Relaxed structures: LiYSeTe

In LiYSeTe, every Li atom was replaced by K or Rb. Each began in the structure of LiYSeTe, and the atoms and the lattice relaxed within its symmetry.

LiYSeTe (R3m), relaxed in rev-vdW-DF2 (VASP):
{"group": "R3m", "cell": {"a": 4.172, "c": 20.188}, "sites": [["Li", "3a", 0, 0, 0.9996], ["Se", "3a", 0, 0, 0.2552], ["Te", "3a", 0, 0, 0.7515], ["Y", "3a", 0, 0, 0.5113]]}

KYSeTe (R3m), relaxed in rev-vdW-DF2 (VASP):
{"group": "R3m", "cell": {"a": 4.306, "c": 23.617}, "sites": [["K", "3a", 0, 0, 0.0003], ["Se", "3a", 0, 0, 0.7596], ["Te", "3a", 0, 0, 0.2327], ["Y", "3a", 0, 0, 0.4898]]}

RbYSeTe (R3m), relaxed in rev-vdW-DF2 (VASP):
{"group": "R3m", "cell": {"a": 4.331, "c": 24.579}, "sites": [["Rb", "3a", 0, 0, 0], ["Se", "3a", 0, 0, 0.7628], ["Te", "3a", 0, 0, 0.2295], ["Y", "3a", 0, 0, 0.49]]}
